Relaxed structures: Bi3Te2S

The amount of W in Bi3Te2S was varied, by putting it in place of one Bi atom (next to 3 S) in cells of 48 and 12 atoms. In each cell the atoms and the lattice relaxed.

Bi3Te2S (P-3m1), relaxed in r2SCAN+rVV10 (our DFT code):
{"group": "P-3m1", "cell": {"a": 4.324, "c": 23.854}, "sites": [["Bi", "2c", 0, 0, 0.1033], ["Bi", "2d", "1/3", "2/3", 0.4644], ["Bi", "2d", "1/3", "2/3", 0.7231], ["S", "2d", "1/3", "2/3", 0.9478], ["Te", "2c", 0, 0, 0.3513], ["Te", "2d", "1/3", "2/3", 0.191]]}

Bi3Te2S (P-3m1), relaxed in optB88-vdW (VASP):
{"group": "P-3m1", "cell": {"a": 4.377, "c": 23.763}, "sites": [["Bi", "2c", 0, 0, 0.1019], ["Bi", "2d", "1/3", "2/3", 0.4637], ["Bi", "2d", "1/3", "2/3", 0.7227], ["S", "2d", "1/3", "2/3", 0.9501], ["Te", "2c", 0, 0, 0.353], ["Te", "2d", "1/3", "2/3", 0.1907]]}

W substituting for Bi (next to 3 S) in Bi3Te2S (P-3m1), 4.17% W, spin-polarized, relaxed in r2SCAN+rVV10 (our DFT code):
{"group": "P3m1", "cell": {"a": 8.623, "c": 23.582}, "sites": [["Bi", "1a", 0, 0, 0.9004], ["Bi", "1b", "1/3", "2/3", 0.2721], ["Bi", "1b", "1/3", "2/3", 0.5346], ["Bi", "1c", "2/3", "1/3", 0.463], ["Bi", "1c", "2/3", "1/3", 0.7245], ["Bi", "3d", 0.004, 0.502, 0.0993], ["Bi", "3d", 0.1662, 0.3324, 0.4626], ["Bi", "3d", 0.1667, 0.3334, 0.7249], ["Bi", "3d", 0.3331, 0.1665, 0.5352], ["Bi", "3d", 0.3334, 0.1667, 0.2732], ["Bi", "3d", 0.5004, 0.0008, 0.9012], ["S", "1b", "1/3", "2/3", 0.0495], ["S", "1c", "2/3", "1/3", 0.9574], ["S", "3d", 0.1675, 0.3349, 0.9518], ["S", "3d", 0.2748, 0.1374, 0.0583], ["Te", "1a", 0, 0, 0.3491], ["Te", "1a", 0, 0, 0.6494], ["Te", "1b", "1/3", "2/3", 0.8128], ["Te", "1c", "2/3", "1/3", 0.1871], ["Te", "3d", 0.0007, 0.5003, 0.6492], ["Te", "3d", 0.0034, 0.5017, 0.3478], ["Te", "3d", 0.1606, 0.3213, 0.1829], ["Te", "3d", 0.3334, 0.1667, 0.8118], ["W", "1a", 0, 0, 0.1055]]}

W substituting for Bi (next to 3 S) in Bi3Te2S (P-3m1), 4.17% W, spin-polarized, relaxed in rVV10 (our DFT code) (doubtful):
{"group": "P3m1", "cell": {"a": 8.877, "c": 23.245}, "sites": [["Bi", "1a", 0, 0, 0.9005], ["Bi", "1b", "1/3", "2/3", 0.2767], ["Bi", "1b", "1/3", "2/3", 0.5349], ["Bi", "1c", "2/3", "1/3", 0.4622], ["Bi", "1c", "2/3", "1/3", 0.7225], ["Bi", "3d", 0.0086, 0.5043, 0.0961], ["Bi", "3d", 0.1658, 0.3315, 0.4616], ["Bi", "3d", 0.167, 0.3339, 0.724], ["Bi", "3d", 0.3333, 0.1667, 0.5361], ["Bi", "3d", 0.3343, 0.1671, 0.2738], ["Bi", "3d", 0.5009, 0.0017, 0.9045], ["S", "1b", "1/3", "2/3", 0.047], ["S", "1c", "2/3", "1/3", 0.9625], ["S", "3d", 0.1668, 0.3336, 0.9532], ["S", "3d", 0.2643, 0.1322, 0.0583], ["Te", "1a", 0, 0, 0.3502], ["Te", "1a", 0, 0, 0.647], ["Te", "1b", "1/3", "2/3", 0.8135], ["Te", "1c", "2/3", "1/3", 0.184], ["Te", "3d", 0.0012, 0.5006, 0.6463], ["Te", "3d", 0.0042, 0.5021, 0.3506], ["Te", "3d", 0.1593, 0.3186, 0.1823], ["Te", "3d", 0.3349, 0.1675, 0.8119], ["W", "1a", 0, 0, 0.1029]]}

W substituting for Bi (next to 3 S) in Bi3Te2S (P-3m1), 4.17% W, spin-polarized, relaxed in BEEF-vdW (VASP):
{"group": "P3m1", "cell": {"a": 8.831, "c": 24.382}, "sites": [["Bi", "1a", 0, 0, 0.8962], ["Bi", "1b", "1/3", "2/3", 0.2746], ["Bi", "1b", "1/3", "2/3", 0.5343], ["Bi", "1c", "2/3", "1/3", 0.464], ["Bi", "1c", "2/3", "1/3", 0.7235], ["Bi", "3d", 0.0114, 0.5057, 0.1045], ["Bi", "3d", 0.1661, 0.3321, 0.464], ["Bi", "3d", 0.1666, 0.3332, 0.7241], ["Bi", "3d", 0.334, 0.167, 0.5349], ["Bi", "3d", 0.3349, 0.1674, 0.2744], ["Bi", "3d", 0.5001, 0.0001, 0.897], ["S", "1b", "1/3", "2/3", 0.055], ["S", "1c", "2/3", "1/3", 0.9493], ["S", "3d", 0.1673, 0.3346, 0.9459], ["S", "3d", 0.2676, 0.1338, 0.0646], ["Te", "1a", 0, 0, 0.3469], ["Te", "1a", 0, 0, 0.6507], ["Te", "1b", "1/3", "2/3", 0.8097], ["Te", "1c", "2/3", "1/3", 0.1884], ["Te", "3d", 0.0004, 0.5002, 0.6506], ["Te", "3d", 0.0058, 0.5029, 0.3467], ["Te", "3d", 0.1581, 0.3162, 0.1845], ["Te", "3d", 0.3333, 0.1666, 0.8092], ["W", "1a", 0, 0, 0.1065]]}

W substituting for Bi (next to 3 S) in Bi3Te2S (P-3m1), 16.7% W, spin-polarized, relaxed in r2SCAN+rVV10 (our DFT code):
12
Lattice="2.1061 3.6479 0 -4.2123 0 0 0 0 23.8878" pbc="T T T"
S 0 2.432 1.6
W 0 0 2.522
Te -2.106 1.216 4.079
Bi 0 2.432 6.296
Te 0 0 8.069
Bi -2.106 1.216 10.976
Bi 0 2.432 12.726
Te 0 0 15.58
Bi -2.106 1.216 17.412
Te 0 2.432 19.494
Bi 0 0 21.651
S -2.106 1.216 22.923

W substituting for Bi (next to 3 S) in Bi3Te2S (P-3m1), 16.7% W, spin-polarized, relaxed in rVV10 (our DFT code) (doubtful):
12
Lattice="2.0978 3.6334 0 -4.1955 0 0 0 0 24.5759" pbc="T T T"
S 0 2.422 1.709
W 0 0 2.43
Te -2.098 1.211 4.115
Bi 0 2.422 6.606
Te 0 0 8.514
Bi -2.098 1.211 11.256
Bi 0 2.422 13.135
Te 0 0 15.935
Bi -2.098 1.211 17.849
Te 0 2.422 20.035
Bi 0 0 22.251
S -2.098 1.211 23.62

W substituting for Bi (next to 3 S) in Bi3Te2S (P-3m1), 16.7% W, spin-polarized, relaxed in optB88-vdW (VASP) (doubtful):
12
Lattice="2.0808 3.604 0 -4.1615 0 0 0 0 24.4897" pbc="T T T"
S 0 2.403 1.748
W 0 0 2.455
Te -2.081 1.201 4.127
Bi 0 2.403 6.526
Te 0 0 8.422
Bi -2.081 1.201 11.202
Bi 0 2.403 13.069
Te 0 0 15.899
Bi -2.081 1.201 17.806
Te 0 2.403 19.97
Bi 0 0 22.172
S -2.081 1.201 23.543
